Relaxed structures: PdSnSe3

In a sheet of PdSnSe3, one Se atom in 12 (next to 3 Pd) was replaced by P or Bi. All runs used one cell of 20 atoms, in which the atoms and the in-plane lattice relaxed.

A sheet of PdSnSe3, relaxed in r2SCAN:
20
Lattice="6.604 3.8305 0 -6.604 3.8305 0 0 0 19.4552" pbc="T T F"
Se -3.943 2.873 6.547
Se 2.661 2.873 6.547
Se -0.386 0.958 6.7
Se -0.386 4.788 6.7
Sn -2.73 4.788 7.908
Sn 3.874 4.788 7.908
Pd 0.577 2.873 8.095
Pd 0.577 6.703 8.095
Se 1.427 0.958 9.603
Se 1.427 4.788 9.603
Se -1.382 2.873 9.852
Se -1.382 6.703 9.852
Pd -0.533 0.958 11.36
Pd -0.533 4.788 11.36
Sn -3.83 2.873 11.547
Sn 2.774 2.873 11.547
Se 0.43 2.873 12.755
Se 0.43 6.703 12.755
Se -2.616 4.788 12.909
Se 3.988 4.788 12.909

A sheet of PdSnSe3, relaxed in PBEsol:
20
Lattice="6.5418 3.8089 0 -6.5418 3.8089 0 0 0 19.4552" pbc="T T F"
Se -3.924 2.857 6.579
Se 2.618 2.857 6.579
Se -0.355 0.952 6.713
Se -0.355 4.761 6.713
Sn -2.69 4.761 7.946
Sn 3.852 4.761 7.946
Pd 0.575 2.857 8.101
Pd 0.575 6.665 8.101
Se 1.377 0.952 9.599
Se 1.377 4.761 9.599
Se -1.333 2.857 9.856
Se -1.333 6.665 9.856
Pd -0.531 0.952 11.354
Pd -0.531 4.761 11.354
Sn -3.808 2.857 11.509
Sn 2.734 2.857 11.509
Se 0.399 2.857 12.742
Se 0.399 6.665 12.742
Se -2.574 4.761 12.876
Se 3.968 4.761 12.876

A sheet of PdSnSe3, relaxed in r2SCAN+D3(BJ):
20
Lattice="6.5573 3.8105 0 -6.5573 3.8105 0 0 0 19.4552" pbc="T T F"
Se -3.908 2.858 6.545
Se 2.65 2.858 6.545
Se -0.377 0.953 6.698
Se -0.377 4.763 6.698
Sn -2.706 4.763 7.917
Sn 3.851 4.763 7.917
Pd 0.579 2.858 8.098
Pd 0.579 6.668 8.098
Se 1.428 0.953 9.61
Se 1.428 4.763 9.61
Se -1.384 2.858 9.845
Se -1.384 6.668 9.845
Pd -0.535 0.953 11.357
Pd -0.535 4.763 11.357
Sn -3.807 2.858 11.539
Sn 2.75 2.858 11.539
Se 0.421 2.858 12.757
Se 0.421 6.668 12.757
Se -2.606 4.763 12.911
Se 3.952 4.763 12.911

A sheet of PdSnSe3, relaxed in HSE06:
20
Lattice="6.5766 3.8146 0 -6.5766 3.8146 0 0 0 19.4552" pbc="T T F"
Se -3.93 2.861 6.542
Se 2.647 2.861 6.542
Se -0.378 0.954 6.723
Se -0.378 4.768 6.723
Sn -2.729 4.768 7.907
Sn 3.847 4.768 7.907
Pd 0.58 2.861 8.1
Pd 0.58 6.676 8.1
Se 1.394 0.954 9.589
Se 1.394 4.768 9.589
Se -1.35 2.861 9.866
Se -1.35 6.676 9.866
Pd -0.536 0.954 11.355
Pd -0.536 4.768 11.355
Sn -3.803 2.861 11.548
Sn 2.774 2.861 11.548
Se 0.422 2.861 12.733
Se 0.422 6.676 12.733
Se -2.603 4.768 12.913
Se 3.974 4.768 12.913

P substituting for Se (next to 3 Pd) in a sheet of PdSnSe3, 1 in 12, relaxed in r2SCAN:
20
Lattice="6.5861 3.8151 0 -6.5861 3.8151 0 0 0 19.4552" pbc="T T F"
Se -3.883 2.861 6.612
Se 2.637 2.861 6.561
Se -0.382 0.93 6.708
Se -0.382 4.793 6.708
Sn 3.89 4.73 7.95
Sn -2.696 4.808 7.95
Pd 0.543 2.861 8.099
Pd 0.508 6.676 8.158
Se 1.359 0.94 9.611
Se 1.359 4.782 9.611
Se -1.423 2.861 9.847
P -1.359 6.676 9.875
Pd -0.55 0.909 11.299
Pd -0.55 4.813 11.299
Sn -3.8 2.861 11.547
Sn 2.824 2.861 11.503
Se 0.489 2.861 12.718
Se 0.406 6.676 12.709
Se -2.567 4.772 12.894
Se 4.019 4.766 12.894

P substituting for Se (next to 3 Pd) in a sheet of PdSnSe3, 1 in 12, relaxed in PBEsol:
20
Lattice="6.5165 3.7943 0 -6.5165 3.7943 0 0 0 19.4552" pbc="T T F"
Se -3.871 2.846 6.642
Se 2.589 2.846 6.587
Se -0.356 0.927 6.725
Se -0.356 4.764 6.725
Sn 3.855 4.7 7.992
Sn -2.662 4.786 7.992
Pd 0.543 2.846 8.106
Pd 0.517 6.64 8.161
Se 1.334 0.94 9.605
Se 1.334 4.752 9.605
Se -1.368 2.846 9.848
P -1.288 6.64 9.875
Pd -0.544 0.911 11.296
Pd -0.544 4.78 11.296
Sn -3.779 2.846 11.513
Sn 2.778 2.846 11.456
Se 0.444 2.846 12.702
Se 0.367 6.64 12.698
Se 3.98 4.734 12.865
Se -2.537 4.751 12.865

P substituting for Se (next to 3 Pd) in a sheet of PdSnSe3, 1 in 12, relaxed in r2SCAN+D3(BJ):
20
Lattice="6.5378 3.7953 0 -6.5378 3.7953 0 0 0 19.4552" pbc="T T F"
Se -3.849 2.847 6.616
Se 2.623 2.847 6.558
Se -0.374 0.924 6.705
Se -0.374 4.769 6.705
Sn 3.866 4.701 7.961
Sn -2.671 4.787 7.961
Pd 0.546 2.847 8.101
Pd 0.513 6.642 8.159
Se 1.362 0.936 9.617
Se 1.362 4.757 9.617
Se -1.418 2.847 9.841
P -1.363 6.642 9.867
Pd -0.551 0.906 11.297
Pd -0.551 4.787 11.297
Sn -3.781 2.847 11.538
Sn 2.801 2.847 11.491
Se 0.48 2.847 12.718
Se 0.396 6.642 12.715
Se -2.557 4.747 12.894
Se 3.98 4.742 12.894

Bi substituting for Se (next to 3 Pd) in a sheet of PdSnSe3, 1 in 12, relaxed in r2SCAN:
20
Lattice="6.6765 3.8567 0 -6.6765 3.8567 0 0 0 19.4552" pbc="T T F"
Se -3.896 2.892 6.387
Se 2.632 2.892 6.442
Se -0.348 0.955 6.675
Se -0.348 4.83 6.675
Sn -2.777 4.811 7.73
Sn 3.899 4.831 7.73
Pd 0.546 2.892 8.096
Pd 0.58 6.749 8.06
Se 1.334 0.948 9.604
Se 1.334 4.837 9.604
Se -1.415 2.892 9.918
Bi -1.522 6.749 9.868
Pd -0.508 1.031 11.413
Pd -0.508 4.754 11.413
Sn -3.825 2.892 11.545
Sn 2.758 2.892 11.787
Se 0.425 6.749 12.68
Se 0.544 2.892 13.01
Se -2.567 4.772 12.958
Se 4.11 4.87 12.958

Bi substituting for Se (next to 3 Pd) in a sheet of PdSnSe3, 1 in 12, relaxed in PBEsol:
20
Lattice="6.5919 3.8405 0 -6.5919 3.8405 0 0 0 19.4552" pbc="T T F"
Se -3.884 2.88 6.409
Se 2.562 2.88 6.507
Se -0.324 0.953 6.706
Se -0.324 4.808 6.706
Sn -2.748 4.772 7.793
Sn 3.844 4.829 7.793
Pd 0.55 2.88 8.112
Pd 0.614 6.721 8.056
Se 1.341 0.953 9.601
Se 1.341 4.808 9.601
Se -1.342 2.88 9.898
Bi -1.434 6.721 9.866
Pd -0.491 1.036 11.414
Pd -0.491 4.725 11.414
Sn -3.813 2.88 11.497
Sn 2.68 2.88 11.707
Se 0.383 6.721 12.683
Se -2.546 4.758 12.901
Se 4.046 4.843 12.901
Se 0.479 2.88 12.987

Bi substituting for Se (next to 3 Pd) in a sheet of PdSnSe3, 1 in 12, relaxed in r2SCAN+D3(BJ):
20
Lattice="6.6257 3.8377 0 -6.6257 3.8377 0 0 0 19.4552" pbc="T T F"
Se -3.865 2.878 6.383
Se 2.617 2.878 6.443
Se -0.34 0.95 6.677
Se -0.34 4.806 6.677
Sn -2.756 4.784 7.741
Sn 3.869 4.81 7.741
Pd 0.551 2.878 8.1
Pd 0.589 6.716 8.066
Se 1.345 0.945 9.613
Se 1.345 4.812 9.613
Se -1.412 2.878 9.907
Bi -1.508 6.716 9.862
Pd -0.507 1.028 11.411
Pd -0.507 4.728 11.411
Sn -3.807 2.878 11.532
Sn 2.721 2.878 11.769
Se 0.416 6.716 12.687
Se -2.56 4.749 12.95
Se 4.066 4.845 12.95
Se 0.526 2.878 13.018
